Relaxed structures: HgS

In HgS, one Hg atom in 12 was replaced by Nb, Pd or W. All runs used one cell of 24 atoms, in which the atoms and the lattice relaxed.

Nb substituting for Hg in HgS (P3221), 1 in 12, relaxed in r2SCAN+rVV10:
24
Lattice="8.3264 0 0 -4.1632 6.8582 -0.3142 0 -0.4136 9.6415" pbc="T T T"
Hg 3.6 5.689 -0.223
Hg 1.56 2.504 -0.041
S 4.191 3.164 1.234
S 2.028 -0.069 1.607
S 6.29 -0.069 1.607
S 0.028 3.556 1.665
Hg -2.603 4.216 2.94
Hg -0.563 1.032 3.123
Hg 1.658 4.502 3.125
Hg 3.574 0.802 3.203
S 5.21 1.519 4.785
S 0.972 1.64 4.824
S 3.328 5.041 4.77
S -1.525 5.385 4.902
Hg -0.754 3.299 6.171
Nb 0.958 -0.276 6.428
Hg 5.375 -0.276 6.428
Hg 3.409 3.008 6.37
S 2.639 0.922 7.639
S 5.136 4.666 7.717
S -0.835 1.266 7.771
S 1.047 4.788 7.756
Hg -0.589 5.505 9.338
Hg 5.821 1.805 9.416

Nb substituting for Hg in HgS (P3221), 1 in 12, relaxed in rVV10:
24
Lattice="8.4559 0 0 -4.2279 7.0209 -0.2907 0 -0.3819 9.8257" pbc="T T T"
Hg 3.647 5.825 -0.204
Hg 1.604 2.551 -0.01
S 4.217 3.247 1.245
S 2.056 -0.064 1.638
S 6.382 -0.064 1.638
S -0.011 3.646 1.739
Hg -2.624 4.342 2.995
Hg 3.638 0.858 3.246
Hg -0.581 1.069 3.189
Hg 1.672 4.631 3.193
S 5.298 1.591 4.867
S 0.98 1.672 4.934
S 3.377 5.21 4.871
S -1.526 5.557 5.053
Hg -0.779 3.391 6.343
Hg 3.449 3.121 6.467
Nb 1.025 -0.255 6.55
Hg 5.473 -0.255 6.55
S 2.702 0.955 7.757
S -0.851 1.301 7.939
S 5.208 4.84 7.876
S 1.07 4.921 7.943
Hg 5.899 1.881 9.617
Hg -0.59 5.654 9.565

Pd substituting for Hg in HgS (P3221), 1 in 12, relaxed in r2SCAN+rVV10:
24
Lattice="8.2351 0 0 -4.1176 7.0157 -0.0671 0 -0.0868 9.5252" pbc="T T T"
Hg 1.336 2.487 0.036
S 4.045 3.44 1.438
S 2.107 -0.014 1.588
S 6.282 -0.014 1.588
S -0.073 3.547 1.67
Hg 5.453 4.5 3.072
Hg -0.461 0.896 3.235
Hg 3.573 0.983 3.184
Hg 1.485 4.484 3.199
S 1.163 1.679 4.802
S 5.165 1.75 4.788
S 3.093 5.262 4.768
S -1.42 5.376 4.854
Hg -0.886 3.456 6.267
Pd 1.533 -0.058 6.35
Hg 5.304 -0.058 6.35
Hg 3.232 3.444 6.366
S 2.697 1.524 7.779
S 1.047 5.149 7.846
S -2.954 5.221 7.831
S 7.21 1.638 7.866
Hg 5.603 2.415 9.434
Hg -0.544 5.917 9.449
Hg 3.657 6.004 9.398

Pd substituting for Hg in HgS (P3221), 1 in 12, relaxed in rVV10:
24
Lattice="8.3973 0 0 -4.1986 7.1334 -0.0817 0 -0.1066 9.6816" pbc="T T T"
Hg 1.381 2.528 0.027
S 4.131 3.49 1.459
S 2.134 -0.018 1.614
S 6.383 -0.018 1.614
S -0.068 3.608 1.687
Hg 5.579 4.57 3.118
Hg 3.64 0.997 3.233
Hg 1.523 4.565 3.241
Hg -0.489 0.929 3.28
S 3.167 5.354 4.834
S 1.166 1.706 4.889
S 5.266 1.779 4.866
S -1.441 5.478 4.939
Hg -0.87 3.499 6.36
Pd 1.497 -0.071 6.454
Hg 5.425 -0.071 6.454
Hg 3.329 3.492 6.467
S 2.757 1.513 7.888
S -3.033 5.285 7.939
S 7.366 1.637 7.993
S 1.067 5.212 7.961
Hg 3.709 6.062 9.547
Hg 5.722 2.426 9.586
Hg -0.559 5.994 9.594

W substituting for Hg in HgS (P3221), 1 in 12, spin-polarized, relaxed in r2SCAN+rVV10 (doubtful):
24
Lattice="8.4329 0 0 -4.2165 6.8288 -0.4222 0 -0.5584 9.5972" pbc="T T T"
Hg 3.692 5.672 -0.346
Hg 1.497 2.43 -0.066
S 4.343 3.094 1.158
S 2.054 -0.093 1.6
S 6.42 -0.093 1.6
S 0.127 3.549 1.619
Hg 5.713 4.212 2.843
Hg -0.525 0.971 3.122
Hg 1.8 4.486 3.054
Hg 3.596 0.736 3.215
S -1.634 5.319 4.743
S 5.264 1.415 4.764
S 1.001 1.531 4.837
S 3.394 4.925 4.81
Hg -0.787 3.238 5.96
W 0.848 -0.372 6.398
Hg 5.374 -0.372 6.398
Hg 3.43 2.846 6.414
S 5.217 4.553 7.537
S 2.583 0.765 7.631
S -0.822 1.159 7.564
S 1.048 4.669 7.61
Hg -0.621 5.349 9.16
Hg 6.017 1.598 9.32

W substituting for Hg in HgS (P3221), 1 in 12, spin-polarized, relaxed in rVV10:
24
Lattice="8.5716 0 0 -4.2858 6.974 -0.4171 0 -0.5522 9.775" pbc="T T T"
Hg 3.753 5.759 -0.323
Hg 1.532 2.463 -0.046
S 4.4 3.158 1.169
S 2.091 -0.092 1.629
S 6.526 -0.092 1.629
S 0.114 3.632 1.672
Hg -2.754 4.327 2.887
Hg 1.834 4.62 3.118
Hg -0.533 1.031 3.164
Hg 3.668 0.782 3.257
S 5.36 1.465 4.852
S 1.015 1.551 4.938
S 3.472 5.072 4.926
S -1.678 5.49 4.857
Hg -0.813 3.327 6.08
W 0.847 -0.368 6.517
Hg 5.453 -0.368 6.517
Hg 3.473 2.911 6.536
S -0.814 1.166 7.69
S 5.301 4.687 7.678
S 2.607 0.748 7.759
S 1.074 4.773 7.764
Hg -0.618 5.456 9.359
Hg 6.12 1.617 9.498
